Relaxed structures: Zr5Ru

Films of Zr5Ru with (100) faces were cut to different thicknesses. Each has the bulk's composition, and bare surfaces. The in-plane lattice was held at the bulk's, and all atoms relaxed.

The (100) surface of Zr5Ru (C2/m), 5.1 Å film, relaxed in r2SCAN:
6
Lattice="3.3215 0 0 0 7.3985 0 0 0 16.428" pbc="T T F"
Zr 0 0.231 6.683
Zr 0 3.461 6.683
Ru 1.661 1.846 8.214
Zr 1.661 5.545 8.214
Zr 0 0.231 9.745
Zr 0 3.461 9.745

The (100) surface of Zr5Ru (C2/m), 5.1 Å film, relaxed in PBEsol:
6
Lattice="3.278 0 0 0 7.2591 0 0 0 16.428" pbc="T T F"
Zr 0 0.216 6.688
Zr 0 3.406 6.688
Ru 1.639 1.811 8.214
Zr 1.639 5.441 8.214
Zr 0 0.216 9.74
Zr 0 3.406 9.74

The (100) surface of Zr5Ru (C2/m), 10.2 Å film, relaxed in r2SCAN:
12
Lattice="3.3215 0 0 0 7.3985 0 0 0 21.5528" pbc="T T F"
Zr 0 0.224 6.588
Zr 0 3.442 6.693
Ru 1.661 1.86 8.098
Zr 1.661 5.542 8.171
Zr 0 0.249 9.701
Zr 0 3.526 9.921
Zr 1.661 5.711 11.632
Zr 1.661 1.589 11.851
Zr 0 3.694 13.381
Ru 0 7.376 13.455
Zr 1.661 5.794 14.86
Zr 1.661 1.614 14.965

The (100) surface of Zr5Ru (C2/m), 10.2 Å film, relaxed in PBEsol:
12
Lattice="3.278 0 0 0 7.2591 0 0 0 21.5528" pbc="T T F"
Zr 0 0.22 6.627
Zr 0 3.386 6.702
Ru 1.639 1.826 8.146
Zr 1.639 5.431 8.177
Zr 0 0.196 9.737
Zr 0 3.464 9.9
Zr 1.639 5.599 11.653
Zr 1.639 1.607 11.816
Zr 0 3.631 13.376
Ru 0 7.237 13.406
Zr 1.639 1.583 14.926
Zr 1.639 5.677 14.851

The (100) surface of Zr5Ru (C2/m), 15.4 Å film, relaxed in r2SCAN:
18
Lattice="3.3215 0 0 0 7.3985 0 0 0 26.6777" pbc="T T F"
Zr 0 0.223 6.572
Zr 0 3.432 6.664
Ru 1.661 1.854 8.076
Zr 1.661 5.537 8.147
Zr 0 0.233 9.694
Zr 0 3.516 9.891
Zr 1.661 5.693 11.57
Zr 1.661 1.56 11.873
Zr 0 3.691 13.339
Ru 0 7.391 13.339
Zr 1.661 5.822 14.805
Zr 1.661 1.69 15.108
Zr 0 3.867 16.787
Zr 0 7.15 16.984
Zr 1.661 1.846 18.531
Ru 1.661 5.529 18.602
Zr 0 3.95 20.014
Zr 0 7.159 20.105

The (100) surface of Zr5Ru (C2/m), 15.4 Å film, relaxed in PBEsol:
18
Lattice="3.278 0 0 0 7.2591 0 0 0 26.6777" pbc="T T F"
Zr 0 0.216 6.636
Zr 0 3.371 6.704
Ru 1.639 1.818 8.146
Zr 1.639 5.424 8.176
Zr 0 0.186 9.751
Zr 0 3.457 9.905
Zr 1.639 5.589 11.61
Zr 1.639 1.567 11.851
Zr 0 3.622 13.339
Ru 0 7.251 13.339
Zr 1.639 5.677 14.826
Zr 1.639 1.655 15.068
Zr 0 3.787 16.772
Zr 0 7.057 16.926
Zr 1.639 1.819 18.501
Ru 1.639 5.425 18.531
Zr 0 3.873 19.974
Zr 0 7.027 20.042

The (100) surface of Zr5Ru (C2/m), 20.5 Å film, relaxed in r2SCAN:
24
Lattice="3.3215 0 0 0 7.3985 0 0 0 31.8025" pbc="T T F"
Zr 0 0.234 6.545
Zr 0 3.438 6.634
Ru 1.661 1.857 8.049
Zr 1.661 5.539 8.112
Zr 0 0.233 9.666
Zr 0 3.524 9.859
Zr 1.661 5.705 11.553
Zr 1.661 1.565 11.841
Zr 0 3.69 13.296
Ru 0 7.384 13.312
Zr 1.661 5.809 14.801
Zr 1.661 1.684 15.073
Zr 0 3.846 16.729
Zr 0 7.119 17.002
Zr 1.661 1.839 18.507
Ru 1.661 5.544 18.49
Zr 0 3.964 19.962
Zr 0 7.223 20.25
Zr 1.661 2.005 21.944
Zr 1.661 5.296 22.137
Zr 0 7.388 23.69
Ru 0 3.672 23.754
Zr 1.661 2.092 25.168
Zr 1.661 5.296 25.258

The (100) surface of Zr5Ru (C2/m), 20.5 Å film, relaxed in PBEsol:
24
Lattice="3.278 0 0 0 7.2591 0 0 0 31.8025" pbc="T T F"
Zr 0 0.221 6.638
Zr 0 3.372 6.697
Ru 1.639 1.817 8.144
Zr 1.639 5.42 8.171
Zr 0 0.183 9.751
Zr 0 3.457 9.898
Zr 1.639 5.59 11.618
Zr 1.639 1.566 11.85
Zr 0 3.62 13.326
Ru 0 7.249 13.337
Zr 1.639 5.664 14.844
Zr 1.639 1.647 15.067
Zr 0 3.778 16.735
Zr 0 7.02 16.958
Zr 1.639 1.806 18.477
Ru 1.639 5.436 18.465
Zr 0 3.859 19.953
Zr 0 7.094 20.185
Zr 1.639 1.968 21.904
Zr 1.639 5.242 22.052
Zr 0 0.005 23.632
Ru 0 3.608 23.658
Zr 1.639 2.053 25.105
Zr 1.639 5.204 25.164
